Relaxed structures: TiPtGe

In TiPtGe, one Ti atom in 8 was replaced by Zn or Ir. All runs used one cell of 24 atoms, in which the atoms and the lattice relaxed.

Zn substituting for Ti in TiPtGe (F-43m), 1 in 8, relaxed in r2SCAN (VASP):
{"group": "F-43m", "cell": {"a": 11.908}, "sites": [["Ge", "4c", 0.25, 0.25, 0.25], ["Ge", "4d", 0.25, 0.25, 0.75], ["Ge", "24f", 0, 0, 0.2488], ["Pt", "16e", 0.1249, 0.1249, 0.6249], ["Pt", "16e", 0.1268, 0.1268, 0.1268], ["Ti", "4b", 0, 0, 0.5], ["Ti", "24g", 0.001, 0.25, 0.75], ["Zn", "4a", 0, 0, 0]]}

Zn substituting for Ti in TiPtGe (F-43m), 1 in 8, relaxed in PBEsol (VASP):
{"group": "F-43m", "cell": {"a": 11.847}, "sites": [["Ge", "4c", 0.25, 0.25, 0.25], ["Ge", "4d", 0.25, 0.25, 0.75], ["Ge", "24f", 0, 0, 0.249], ["Pt", "16e", 0.1249, 0.1249, 0.6249], ["Pt", "16e", 0.1266, 0.1266, 0.1266], ["Ti", "4b", 0, 0, 0.5], ["Ti", "24g", 0.001, 0.25, 0.75], ["Zn", "4a", 0, 0, 0]]}

Ir substituting for Ti in TiPtGe (F-43m), 1 in 8, spin-polarized, relaxed in r2SCAN (VASP):
{"group": "F-43m", "cell": {"a": 11.913}, "sites": [["Ge", "4c", 0.25, 0.25, 0.25], ["Ge", "4d", 0.25, 0.25, 0.75], ["Ge", "24f", 0, 0, 0.2519], ["Ir", "4a", 0, 0, 0], ["Pt", "16e", 0.1253, 0.1253, 0.6253], ["Pt", "16e", 0.1258, 0.1258, 0.1258], ["Ti", "4b", 0, 0, 0.5], ["Ti", "24g", 0.0015, 0.25, 0.75]]}

Ir substituting for Ti in TiPtGe (F-43m), 1 in 8, spin-polarized, relaxed in PBEsol (VASP):
{"group": "F-43m", "cell": {"a": 11.848}, "sites": [["Ge", "4c", 0.25, 0.25, 0.25], ["Ge", "4d", 0.25, 0.25, 0.75], ["Ge", "24f", 0, 0, 0.2518], ["Ir", "4a", 0, 0, 0], ["Pt", "16e", 0.1253, 0.1253, 0.6253], ["Pt", "16e", 0.1256, 0.1256, 0.1256], ["Ti", "4b", 0, 0, 0.5], ["Ti", "24g", 0.0014, 0.25, 0.75]]}
